Tetragonal SrCaCo8P6 from first principles

This crystal was built from SrRh4P3 (P4/mmm) by replacing Rh by Co, then replacing 50% of the Sr by Ca in an ordered pattern.

The geometry is from r2SCAN (VASP, 450 eV cutoff) under symmetry constraints. Values from PBEsol (VASP) follow a separate relaxation.

Computing times, on virtual CPUs of a shared Intel Xeon server
Method | k-points | One run
r2SCAN (VASP) | 6×6×6 | not given
PBEsol (VASP) | 6×6×6 | not given
OFR2 (VASP) | 6×6×6 | not given
LAK (VASP) | 6×6×6 | not given
PBEsol+DMFT (w2dynamics) | 8×8×8 | 14 min on 8 CPUs
One run is the wall time to compute the 16-atom cell from scratch, at fixed geometry with those k-points, plus any analysis of its bands, orbitals and charges, which differs between methods. DMFT's k-points and times are for primitive cells, which can have fewer atoms, and one run covers its bands and all the iterations of its loop.

The properties listed below are for a state with no moment on Co. The formation energy's elemental references include orthorhombic P. Optical values are for the mean permittivity over polarisations, from direct transitions, broadened by 0.1 eV or more, and lack excitons, local fields and phonons. They have a k-mesh of their own (8×8×8), which can leave them a few per cent off. Free electrons have Gaussian fillings of 0.2 eV here, and an assumed damping of 0.1 eV. In tests on known metals, the reflectance of orange or red light was typically 5 points off, but up to 30 in coloured ones such as copper and gold.

The crystal is tetragonal (I4/mmm). Its primitive cell in POSCAR format:
SrCaCo8P6
1.0
0 0 -5.1612
-5.1612 0 0
2.5806 8.3175 -2.5806
P Ca Sr Co
6 1 1 8
Direct
0.7497 0.2503 0.5006
0.2503 0.7497 0.4994
0.8979 0.6021 0.2041
0.3979 0.1021 0.2041
0.6021 0.8979 0.7959
0.1021 0.3979 0.7959
0 0 0
0.5 0.5 0
0.0774 0.9226 0.3444
0.5782 0.4218 0.3444
0.9226 0.0774 0.6556
0.4218 0.5782 0.6556
0.5782 0.9226 0.3444
0.0774 0.4218 0.3444
0.4218 0.0774 0.6556
0.9226 0.5782 0.6556

Property | Method and value
Formation energy (eV/atom) | r2SCAN gives −0.710, PBEsol gives −0.818
Volume per atom (Å³) | r2SCAN gives 13.85, PBEsol gives 13.51
Reflectance at 589 nm (%) | r2SCAN gives 56.8, PBEsol gives 57.8
Refractive index at 589 nm | r2SCAN gives 2.54, PBEsol gives 2.39

It has no band gap in r2SCAN, and the states at the Fermi level are mainly Co d. LAK in the program VASP disagrees on the formation energy, giving −0.479 eV/atom. Dynamical mean-field theory (PBEsol+DMFT in w2dynamics; U = 7.3 eV and J = 0.88 eV on Co d; a static U of 2 eV on P p) describes the paramagnet at 600 K. Such results depend on U and J, and some true Mott insulators stay metals. The paramagnet is a Fermi liquid. It has a mass enhancement of 1.3 and no large unscreened d moment.

At 0 K, the machine-learned potential PET-OMat-S finds no imaginary vibration in a supercell of 64 atoms. Its r2SCAN energy of mixing from SrCo4P3 and CaCo4P3 in the P4/mmm structure is +7 meV/atom.